Relaxed structures: Ba3MgAg3

One point defect at a time was put into Ba3MgAg3: Mg vacancy; Ba vacancy (7-fold site). The perfect cell has 28 atoms. Its lattice was held, and the atoms relaxed.

Ba3MgAg3 (P-1), relaxed in r2SCAN:
{"group": "P-1", "cell": {"a": 4.765, "b": 6.942, "c": 15.681, "alpha": 89.36, "beta": 81.26, "gamma": 69.93}, "sites": [["Ag", "2i", 0.084, 0.2926, 0.5394], ["Ag", "2i", 0.3147, 0.1335, 0.2381], ["Ag", "2i", 0.4795, 0.1203, 0.9213], ["Ba", "2i", 0.0071, 0.7522, 0.2356], ["Ba", "2i", 0.178, 0.7211, 0.9221], ["Ba", "2i", 0.3589, 0.6638, 0.6186], ["Mg", "2i", 0.3264, 0.9282, 0.4198]]}

Ba3MgAg3 (P-1), relaxed in PBEsol:
{"group": "P-1", "cell": {"a": 4.713, "b": 6.756, "c": 15.369, "alpha": 88.94, "beta": 81.18, "gamma": 69.58}, "sites": [["Ag", "2i", 0.0832, 0.2935, 0.5399], ["Ag", "2i", 0.3146, 0.1319, 0.2381], ["Ag", "2i", 0.4775, 0.1224, 0.9218], ["Ba", "2i", 0.0092, 0.7464, 0.2333], ["Ba", "2i", 0.1791, 0.7201, 0.9219], ["Ba", "2i", 0.3587, 0.6634, 0.6189], ["Mg", "2i", 0.3265, 0.9296, 0.4166]]}

A neutral Mg vacancy in Ba3MgAg3 (P-1), 28-atom cell, relaxed in r2SCAN:
27
Lattice="-6.5202 2.3826 -0.0237 0 9.5303 0 -0.6277 -2.3826 -15.4866" pbc="T T T"
Ag -6.313 2.378 -14.283
Ba -2.383 2.367 -14.281
Ag -6.33 7.15 -14.308
Ba -2.396 7.16 -14.285
Ba -5.358 -0.022 -11.889
Ba -5.334 4.791 -11.898
Ag -1.32 -0.001 -11.785
Ag -1.339 4.766 -11.791
Ba -2.61 2.378 -9.588
Ba -2.452 7.143 -9.435
Mg -6.409 2.465 -9.096
Mg -6.396 7.067 -9.083
Ag -4.947 9.512 -8.534
Ag -4.913 4.779 -8.334
Ag -2.217 0.093 -7.149
Ag -2.25 4.655 -7.148
Mg -0.719 2.387 -6.488
Ba -4.718 7.283 -5.961
Ba -4.738 2.239 -5.95
Ag -5.816 4.778 -3.757
Ba -1.79 4.786 -3.693
Ba -1.774 9.523 -3.625
Ag -5.604 9.521 -3.44
Ag -0.841 2.4 -1.25
Ba -4.75 2.419 -1.225
Ba -4.747 7.117 -1.214
Ag -0.885 7.143 -1.193

A neutral Mg vacancy in Ba3MgAg3 (P-1), 28-atom cell, relaxed in PBEsol:
27
Lattice="-6.3315 2.3567 -0.0038 0 9.4269 0 -0.5635 -2.3567 -15.177" pbc="T T T"
Ba -2.285 2.345 -13.985
Ag -6.078 2.353 -13.987
Ag -6.089 7.072 -14.005
Ba -2.292 7.08 -13.994
Ba -5.137 -0.018 -11.665
Ba -5.128 4.736 -11.661
Ag -1.256 -0.001 -11.556
Ag -1.266 4.716 -11.561
Ba -2.506 2.358 -9.387
Ba -2.38 7.063 -9.268
Mg -6.213 2.418 -8.922
Mg -6.203 7.011 -8.914
Ag -4.772 9.411 -8.347
Ag -4.756 4.725 -8.157
Ag -2.129 0.064 -6.995
Ag -2.15 4.635 -6.986
Mg -0.677 2.358 -6.309
Ba -4.583 2.202 -5.811
Ba -4.564 7.213 -5.821
Ag -5.625 4.727 -3.659
Ba -1.748 4.735 -3.588
Ba -1.724 9.415 -3.524
Ag -5.427 9.415 -3.362
Ba -4.591 2.391 -1.188
Ag -0.814 2.374 -1.215
Ba -4.594 7.042 -1.175
Ag -0.864 7.064 -1.16

A neutral Ba vacancy (7-fold site) in Ba3MgAg3 (P-1), 28-atom cell, relaxed in r2SCAN:
27
Lattice="-6.5202 2.3826 -0.0237 0 9.5303 0 -0.6277 -2.3826 -15.4866" pbc="T T T"
Ba -2.296 2.436 -14.437
Ba -2.464 7.071 -14.383
Ag -6.416 2.295 -14.302
Ag -6.264 7.247 -14.229
Ba -5.399 0.037 -11.866
Ag -1.42 0.014 -11.853
Ba -5.416 4.737 -11.86
Ag -1.367 4.757 -11.827
Ba -2.58 2.401 -9.593
Ba -2.592 7.138 -9.578
Mg -6.445 2.384 -8.979
Mg -6.423 7.155 -8.995
Ag -4.975 4.769 -8.374
Ag -4.963 9.529 -8.351
Ag -2.222 -0.015 -7.124
Ag -2.171 4.776 -7.081
Mg -0.764 2.357 -6.452
Mg -0.732 7.16 -6.462
Ba -4.55 2.418 -5.929
Ba -4.59 7.108 -5.894
Ag -5.957 4.654 -3.758
Ag -5.795 9.637 -3.813
Ba -1.871 9.443 -3.554
Ba -1.652 4.814 -3.52
Ag -0.891 2.309 -1.235
Ba -4.699 2.482 -1.243
Ag -0.417 7.166 -1.226

A neutral Ba vacancy (7-fold site) in Ba3MgAg3 (P-1), 28-atom cell, relaxed in PBEsol:
27
Lattice="-6.3315 2.3567 -0.0038 0 9.4269 0 -0.5635 -2.3567 -15.177" pbc="T T T"
Ba -2.209 2.41 -14.132
Ba -2.339 6.996 -14.078
Ag -6.155 2.279 -14.005
Ag -6.021 7.16 -13.923
Ba -5.167 0.036 -11.649
Ag -1.323 0.019 -11.603
Ba -5.194 4.691 -11.638
Ag -1.286 4.701 -11.575
Ba -2.49 2.37 -9.4
Ba -2.498 7.064 -9.391
Mg -6.247 2.362 -8.836
Mg -6.231 7.076 -8.847
Ag -4.796 4.718 -8.194
Ag -4.797 9.427 -8.186
Ag -2.152 -0.016 -6.972
Ag -2.107 4.725 -6.937
Mg -0.718 2.329 -6.29
Mg -0.688 7.085 -6.307
Ba -4.401 2.39 -5.791
Ba -4.451 7.034 -5.764
Ag -5.616 9.526 -3.718
Ag -5.756 4.611 -3.65
Ba -1.634 4.764 -3.417
Ba -1.824 9.337 -3.447
Ag -0.858 2.286 -1.197
Ba -4.546 2.439 -1.203
Ag -0.426 7.087 -1.193
